Relaxed structures: Ca4In4SbAs3

In Ca4In4SbAs3, one Sb atom in 4 was replaced by Si or P. All runs used one cell of 48 atoms, in which the atoms and the lattice relaxed.

Si substituting for Sb in Ca4In4SbAs3 (R3m), 1 in 4, relaxed in PBEsol:
{"group": "R3m", "cell": {"a": 16.708, "c": 16.327}, "sites": [["As", "9b", 0.083, 0.1659, 0.1304], ["As", "9b", 0.1666, 0.0833, 0.7995], ["As", "18c", 0.0013, 0.2492, 0.4621], ["Ca", "3a", 0, 0, 0.2456], ["Ca", "9b", 0.0004, 0.5002, 0.2469], ["Ca", "9b", 0.0822, 0.1644, 0.9105], ["Ca", "9b", 0.1639, 0.082, 0.5724], ["Ca", "18c", 0.0035, 0.2513, 0.244], ["In", "3a", 0, 0, 0.0481], ["In", "9b", 0.0775, 0.1549, 0.711], ["In", "9b", 0.1638, 0.0819, 0.3787], ["In", "9b", 0.1683, 0.3367, 0.3805], ["In", "18c", 0.0115, 0.2564, 0.0435], ["Sb", "9b", 0.1668, 0.3336, 0.7885], ["Si", "3a", 0, 0, 0.4533]]}

P substituting for Sb in Ca4In4SbAs3 (R3m), 1 in 4, relaxed in PBEsol:
{"group": "R3m", "cell": {"a": 16.622, "c": 16.424}, "sites": [["As", "9b", 0.0832, 0.1664, 0.1281], ["As", "9b", 0.1676, 0.0838, 0.8013], ["As", "18c", 0.0014, 0.2474, 0.4639], ["Ca", "3a", 0, 0, 0.2409], ["Ca", "9b", 0.0011, 0.5006, 0.2477], ["Ca", "9b", 0.0825, 0.165, 0.9103], ["Ca", "9b", 0.1613, 0.0806, 0.5726], ["Ca", "18c", 0.0052, 0.2511, 0.2425], ["In", "3a", 0, 0, 0.045], ["In", "9b", 0.077, 0.1541, 0.7122], ["In", "9b", 0.1611, 0.0806, 0.379], ["In", "9b", 0.1682, 0.3365, 0.3811], ["In", "18c", 0.0129, 0.2591, 0.0426], ["P", "3a", 0, 0, 0.46], ["Sb", "9b", 0.1672, 0.3344, 0.7877]]}
